Relaxed structures: TiCoSb

Biaxial strain was applied to TiCoSb in the (111) plane. Positive strain is tensile. Indices refer to the conventional cell of the ordered crystal (F-43m). The atoms and the rest of the lattice relaxed, so that the only stress is the imposed one.

TiCoSb (F-43m), relaxed in revPBE (Quantum ESPRESSO) (doubtful):
{"group": "F-43m", "cell": {"a": 5.928}, "sites": [["Co", "4d", 0.25, 0.25, 0.75], ["Sb", "4b", 0, 0, 0.5], ["Ti", "4a", 0, 0, 0]]}

TiCoSb (F-43m), relaxed in PBE (CP2K):
{"group": "F-43m", "cell": {"a": 5.912}, "sites": [["Co", "4d", 0.25, 0.25, 0.75], ["Sb", "4b", 0, 0, 0.5], ["Ti", "4a", 0, 0, 0]]}

TiCoSb (F-43m), -1% biaxial strain in the (111) plane, relaxed in PBEsol (VASP):
{"group": "R3m", "cell": {"a": 4.072, "c": 10.164}, "sites": [["Co", "3a", 0, 0, 0.2509], ["Sb", "3a", 0, 0, 0.4991], ["Ti", "3a", 0, 0, 0]]}

TiCoSb (F-43m), -1% biaxial strain in the (111) plane, relaxed in revPBE (Quantum ESPRESSO) (doubtful):
{"group": "R3m", "cell": {"a": 4.149, "c": 10.351}, "sites": [["Co", "3a", 0, 0, 0.7491], ["Sb", "3a", 0, 0, 0.5009], ["Ti", "3a", 0, 0, 0]]}

TiCoSb (F-43m), -1% biaxial strain in the (111) plane, relaxed in LAK (VASP):
{"group": "R3m", "cell": {"a": 4.147, "c": 10.34}, "sites": [["Co", "3a", 0, 0, 0.7492], ["Sb", "3a", 0, 0, 0.5008], ["Ti", "3a", 0, 0, 0]]}

TiCoSb (F-43m), -1% biaxial strain in the (111) plane, relaxed in PBE (CP2K):
{"group": "R3m", "cell": {"a": 4.138, "c": 10.331}, "sites": [["Co", "3a", 0, 0, 0.251], ["Sb", "3a", 0, 0, 0.499], ["Ti", "3a", 0, 0, 0.9999]]}

TiCoSb (F-43m), -2% biaxial strain in the (111) plane, relaxed in PBEsol (VASP):
{"group": "R3m", "cell": {"a": 4.031, "c": 10.259}, "sites": [["Co", "3a", 0, 0, 0.2519], ["Sb", "3a", 0, 0, 0.4981], ["Ti", "3a", 0, 0, 0]]}

TiCoSb (F-43m), -2% biaxial strain in the (111) plane, relaxed in revPBE (Quantum ESPRESSO) (doubtful):
{"group": "R3m", "cell": {"a": 4.107, "c": 10.441}, "sites": [["Co", "3a", 0, 0, 0.7482], ["Sb", "3a", 0, 0, 0.5018], ["Ti", "3a", 0, 0, 0.0001]]}

TiCoSb (F-43m), -2% biaxial strain in the (111) plane, relaxed in LAK (VASP):
{"group": "R3m", "cell": {"a": 4.105, "c": 10.427}, "sites": [["Co", "3a", 0, 0, 0.7484], ["Sb", "3a", 0, 0, 0.5016], ["Ti", "3a", 0, 0, 0]]}

TiCoSb (F-43m), -2% biaxial strain in the (111) plane, relaxed in PBE (CP2K):
{"group": "R3m", "cell": {"a": 4.097, "c": 10.431}, "sites": [["Co", "3a", 0, 0, 0.2521], ["Sb", "3a", 0, 0, 0.498], ["Ti", "3a", 0, 0, 0.9998]]}

TiCoSb (F-43m), -3% biaxial strain in the (111) plane, relaxed in PBEsol (VASP):
{"group": "R3m", "cell": {"a": 3.99, "c": 10.357}, "sites": [["Co", "3a", 0, 0, 0.2528], ["Sb", "3a", 0, 0, 0.4972], ["Ti", "3a", 0, 0, 0]]}

TiCoSb (F-43m), -3% biaxial strain in the (111) plane, relaxed in revPBE (Quantum ESPRESSO) (doubtful):
{"group": "R3m", "cell": {"a": 4.065, "c": 10.538}, "sites": [["Co", "3a", 0, 0, 0.7472], ["Sb", "3a", 0, 0, 0.5027], ["Ti", "3a", 0, 0, 0.0001]]}

TiCoSb (F-43m), -3% biaxial strain in the (111) plane, relaxed in LAK (VASP):
{"group": "R3m", "cell": {"a": 4.064, "c": 10.519}, "sites": [["Co", "3a", 0, 0, 0.7476], ["Sb", "3a", 0, 0, 0.5024], ["Ti", "3a", 0, 0, 0]]}

TiCoSb (F-43m), -3% biaxial strain in the (111) plane, relaxed in PBE (CP2K):
{"group": "R3m", "cell": {"a": 4.055, "c": 10.536}, "sites": [["Co", "3a", 0, 0, 0.2533], ["Sb", "3a", 0, 0, 0.497], ["Ti", "3a", 0, 0, 0.9997]]}

TiCoSb (F-43m), -3% biaxial strain in the (111) plane, other dimensions held, relaxed in PBEsol (VASP):
{"group": "R3m", "cell": {"a": 3.99, "c": 10.076}, "sites": [["Co", "3a", 0, 0, 0.2514], ["Sb", "3a", 0, 0, 0.4984], ["Ti", "3a", 0, 0, 0.0002]]}

TiCoSb (F-43m), -3% biaxial strain in the (111) plane, other dimensions held, relaxed in revPBE (Quantum ESPRESSO) (doubtful):
{"group": "R3m", "cell": {"a": 4.065, "c": 10.266}, "sites": [["Co", "3a", 0, 0, 0.7485], ["Sb", "3a", 0, 0, 0.5016], ["Ti", "3a", 0, 0, 0.9999]]}

TiCoSb (F-43m), -3% biaxial strain in the (111) plane, other dimensions held, relaxed in LAK (VASP):
{"group": "R3m", "cell": {"a": 4.064, "c": 10.261}, "sites": [["Co", "3a", 0, 0, 0.7488], ["Sb", "3a", 0, 0, 0.5014], ["Ti", "3a", 0, 0, 0.9998]]}

TiCoSb (F-43m), -3% biaxial strain in the (111) plane, other dimensions held, relaxed in PBE (CP2K):
{"group": "R3m", "cell": {"a": 4.055, "c": 10.239}, "sites": [["Co", "3a", 0, 0, 0.2516], ["Sb", "3a", 0, 0, 0.4983], ["Ti", "3a", 0, 0, 0.0001]]}
